Crystal record: Mg4CuGa (C2/c)

The starting structure is a calculated one from the Alexandria database (agm003751303).

We optimised the atoms and lattice with plane-wave r2SCAN in our DFT code, keeping the symmetry. For comparison we relaxed it with PBEsol (our DFT code) and the machine-learned potential SevenNet-0.

Computing times, on virtual CPUs of a shared AMD EPYC server
Method | k-points | One run
r2SCAN (our DFT code) | 5×5×6 | 97 s on 1 CPU
r2SCAN (VASP) | 5×5×6 | not given
PBEsol (our DFT code) | 5×5×6 | 64 s on 1 CPU
r2SCAN+SOC (our DFT code) | 5×5×6 | 1.8 min on 2 CPUs
HSE06 (our DFT code) | 5×5×6 | 53 s on 8 CPUs
SevenNet-0 | n/a | under 1 s on 1 CPU
One run is the wall time to compute the 12-atom cell from scratch, at fixed geometry with those k-points, plus any analysis of its bands, orbitals and charges, which differs between methods.

The density of states is a broadened average over interpolated bands, and can be 20% or more from the value at the Fermi level itself.

The crystal is monoclinic (C2/c). Its primitive cell in POSCAR format:
Mg4CuGa
1.0
3.9779 -6.1205 0.0006
3.9779 6.1205 0.0006
-1.8125 0 4.7597
Mg Cu Ga
8 2 2
Direct
0.9385 0.2934 0.0655
0.0615 0.7066 0.9345
0.7066 0.0615 0.4345
0.2934 0.9385 0.5655
0.7807 0.6269 0.3388
0.2193 0.3731 0.6612
0.3731 0.2193 0.1612
0.6269 0.7807 0.8388
0.9975 0.0025 0.25
0.0025 0.9975 0.75
0.3713 0.6287 0.25
0.6287 0.3713 0.75

Formation energy (eV/atom): r2SCAN gives −0.088, PBEsol gives −0.092, SevenNet-0 gives −0.102
Volume per atom (Å³): r2SCAN gives 19.32, PBEsol gives 19.19, SevenNet-0 gives 19.94
Bulk modulus (GPa): PBEsol gives 49, SevenNet-0 gives 39
Density of states within 0.4 eV of E_F (states/eV per atom): r2SCAN gives 0.37, PBEsol gives 0.39
Highest phonon at Γ (cm⁻¹): PBEsol gives 300, SevenNet-0 gives 237

It has no band gap in r2SCAN. It has none in HSE06 either.

At 0 K, PBEsol finds no imaginary vibration at the zone centre.